Relaxed structures: MgZrIrAl

In MgZrIrAl, every Mg atom was replaced by Be, Ca, Sr or Ba. Each began in the structure of MgZrIrAl, and the atoms and the lattice relaxed within its symmetry.

MgZrIrAl (F-43m), relaxed in PBEsol (VASP):
{"group": "F-43m", "cell": {"a": 6.395}, "sites": [["Al", "4d", 0.25, 0.25, 0.75], ["Ir", "4b", 0, 0, 0.5], ["Mg", "4a", 0, 0, 0], ["Zr", "4c", 0.25, 0.25, 0.25]]}

MgZrIrAl (F-43m), relaxed in WC (GPAW):
{"group": "F-43m", "cell": {"a": 6.402}, "sites": [["Al", "4d", 0.25, 0.25, 0.75], ["Ir", "4b", 0, 0, 0.5], ["Mg", "4a", 0, 0, 0], ["Zr", "4c", 0.25, 0.25, 0.25]]}

MgZrIrAl (F-43m), relaxed in rSCAN (GPAW):
{"group": "F-43m", "cell": {"a": 6.417}, "sites": [["Al", "4d", 0.25, 0.25, 0.75], ["Ir", "4b", 0, 0, 0.5], ["Mg", "4a", 0, 0, 0], ["Zr", "4c", 0.25, 0.25, 0.25]]}

MgZrIrAl (F-43m), relaxed in HSEsol (VASP):
{"group": "F-43m", "cell": {"a": 6.367}, "sites": [["Al", "4d", 0.25, 0.25, 0.75], ["Ir", "4b", 0, 0, 0.5], ["Mg", "4a", 0, 0, 0], ["Zr", "4c", 0.25, 0.25, 0.25]]}

BeZrIrAl (F-43m), relaxed in PBEsol (VASP):
{"group": "F-43m", "cell": {"a": 6.173}, "sites": [["Al", "4d", 0.25, 0.25, 0.75], ["Be", "4a", 0, 0, 0], ["Ir", "4b", 0, 0, 0.5], ["Zr", "4c", 0.25, 0.25, 0.25]]}

BeZrIrAl (F-43m), relaxed in WC (GPAW):
{"group": "F-43m", "cell": {"a": 6.181}, "sites": [["Al", "4d", 0.25, 0.25, 0.75], ["Be", "4a", 0, 0, 0], ["Ir", "4b", 0, 0, 0.5], ["Zr", "4c", 0.25, 0.25, 0.25]]}

BeZrIrAl (F-43m), relaxed in rSCAN (GPAW):
{"group": "F-43m", "cell": {"a": 6.197}, "sites": [["Al", "4d", 0.25, 0.25, 0.75], ["Be", "4a", 0, 0, 0], ["Ir", "4b", 0, 0, 0.5], ["Zr", "4c", 0.25, 0.25, 0.25]]}

BeZrIrAl (F-43m), relaxed in HSE06 (VASP):
{"group": "F-43m", "cell": {"a": 6.184}, "sites": [["Al", "4d", 0.25, 0.25, 0.75], ["Be", "4a", 0, 0, 0], ["Ir", "4b", 0, 0, 0.5], ["Zr", "4c", 0.25, 0.25, 0.25]]}

BeZrIrAl (F-43m), relaxed in HSEsol (VASP):
{"group": "F-43m", "cell": {"a": 6.152}, "sites": [["Al", "4d", 0.25, 0.25, 0.75], ["Be", "4a", 0, 0, 0], ["Ir", "4b", 0, 0, 0.5], ["Zr", "4c", 0.25, 0.25, 0.25]]}

CaZrIrAl (F-43m), relaxed in PBEsol (VASP):
{"group": "F-43m", "cell": {"a": 6.573}, "sites": [["Al", "4d", 0.25, 0.25, 0.75], ["Ca", "4a", 0, 0, 0], ["Ir", "4b", 0, 0, 0.5], ["Zr", "4c", 0.25, 0.25, 0.25]]}

CaZrIrAl (F-43m), relaxed in WC (GPAW):
{"group": "F-43m", "cell": {"a": 6.584}, "sites": [["Al", "4d", 0.25, 0.25, 0.75], ["Ca", "4a", 0, 0, 0], ["Ir", "4b", 0, 0, 0.5], ["Zr", "4c", 0.25, 0.25, 0.25]]}

CaZrIrAl (F-43m), relaxed in rSCAN (GPAW):
{"group": "F-43m", "cell": {"a": 6.618}, "sites": [["Al", "4d", 0.25, 0.25, 0.75], ["Ca", "4a", 0, 0, 0], ["Ir", "4b", 0, 0, 0.5], ["Zr", "4c", 0.25, 0.25, 0.25]]}

CaZrIrAl (F-43m), relaxed in HSE06 (VASP):
{"group": "F-43m", "cell": {"a": 6.608}, "sites": [["Al", "4d", 0.25, 0.25, 0.75], ["Ca", "4a", 0, 0, 0], ["Ir", "4b", 0, 0, 0.5], ["Zr", "4c", 0.25, 0.25, 0.25]]}

CaZrIrAl (F-43m), relaxed in HSEsol (VASP):
{"group": "F-43m", "cell": {"a": 6.558}, "sites": [["Al", "4d", 0.25, 0.25, 0.75], ["Ca", "4a", 0, 0, 0], ["Ir", "4b", 0, 0, 0.5], ["Zr", "4c", 0.25, 0.25, 0.25]]}

SrZrIrAl (F-43m), unstable to distortion according to a learned potential, relaxed in PBEsol (VASP):
{"group": "F-43m", "cell": {"a": 6.719}, "sites": [["Al", "4d", 0.25, 0.25, 0.75], ["Ir", "4b", 0, 0, 0.5], ["Sr", "4a", 0, 0, 0], ["Zr", "4c", 0.25, 0.25, 0.25]]}

SrZrIrAl (F-43m), unstable to distortion according to a learned potential, relaxed in WC (GPAW):
{"group": "F-43m", "cell": {"a": 6.731}, "sites": [["Al", "4d", 0.25, 0.25, 0.75], ["Ir", "4b", 0, 0, 0.5], ["Sr", "4a", 0, 0, 0], ["Zr", "4c", 0.25, 0.25, 0.25]]}

SrZrIrAl (F-43m), unstable to distortion according to a learned potential, relaxed in rSCAN (GPAW):
{"group": "F-43m", "cell": {"a": 6.773}, "sites": [["Al", "4d", 0.25, 0.25, 0.75], ["Ir", "4b", 0, 0, 0.5], ["Sr", "4a", 0, 0, 0], ["Zr", "4c", 0.25, 0.25, 0.25]]}

SrZrIrAl (F-43m), unstable to distortion according to a learned potential, relaxed in HSE06 (VASP):
{"group": "F-43m", "cell": {"a": 6.754}, "sites": [["Al", "4d", 0.25, 0.25, 0.75], ["Ir", "4b", 0, 0, 0.5], ["Sr", "4a", 0, 0, 0], ["Zr", "4c", 0.25, 0.25, 0.25]]}

SrZrIrAl (F-43m), unstable to distortion according to a learned potential, relaxed in HSEsol (VASP):
{"group": "F-43m", "cell": {"a": 6.699}, "sites": [["Al", "4d", 0.25, 0.25, 0.75], ["Ir", "4b", 0, 0, 0.5], ["Sr", "4a", 0, 0, 0], ["Zr", "4c", 0.25, 0.25, 0.25]]}

BaZrIrAl (F-43m), unstable to distortion according to a learned potential, relaxed in PBEsol (VASP):
{"group": "F-43m", "cell": {"a": 6.839}, "sites": [["Al", "4d", 0.25, 0.25, 0.75], ["Ba", "4a", 0, 0, 0], ["Ir", "4b", 0, 0, 0.5], ["Zr", "4c", 0.25, 0.25, 0.25]]}

BaZrIrAl (F-43m), unstable to distortion according to a learned potential, relaxed in WC (GPAW):
{"group": "F-43m", "cell": {"a": 6.882}, "sites": [["Al", "4d", 0.25, 0.25, 0.75], ["Ba", "4a", 0, 0, 0], ["Ir", "4b", 0, 0, 0.5], ["Zr", "4c", 0.25, 0.25, 0.25]]}

BaZrIrAl (F-43m), unstable to distortion according to a learned potential, relaxed in rSCAN (GPAW):
{"group": "F-43m", "cell": {"a": 6.939}, "sites": [["Al", "4d", 0.25, 0.25, 0.75], ["Ba", "4a", 0, 0, 0], ["Ir", "4b", 0, 0, 0.5], ["Zr", "4c", 0.25, 0.25, 0.25]]}

BaZrIrAl (F-43m), unstable to distortion according to a learned potential, relaxed in HSE06 (VASP):
{"group": "F-43m", "cell": {"a": 6.886}, "sites": [["Al", "4d", 0.25, 0.25, 0.75], ["Ba", "4a", 0, 0, 0], ["Ir", "4b", 0, 0, 0.5], ["Zr", "4c", 0.25, 0.25, 0.25]]}

BaZrIrAl (F-43m), unstable to distortion according to a learned potential, relaxed in HSEsol (VASP):
{"group": "F-43m", "cell": {"a": 6.834}, "sites": [["Al", "4d", 0.25, 0.25, 0.75], ["Ba", "4a", 0, 0, 0], ["Ir", "4b", 0, 0, 0.5], ["Zr", "4c", 0.25, 0.25, 0.25]]}

BaZrIrAl (F-43m), unstable to distortion according to a learned potential, relaxed in LDA (SIESTA):
{"group": "F-43m", "cell": {"a": 6.811}, "sites": [["Al", "4d", 0.25, 0.25, 0.75], ["Ba", "4a", 0, 0, 0], ["Ir", "4b", 0, 0, 0.5], ["Zr", "4c", 0.25, 0.25, 0.25]]}
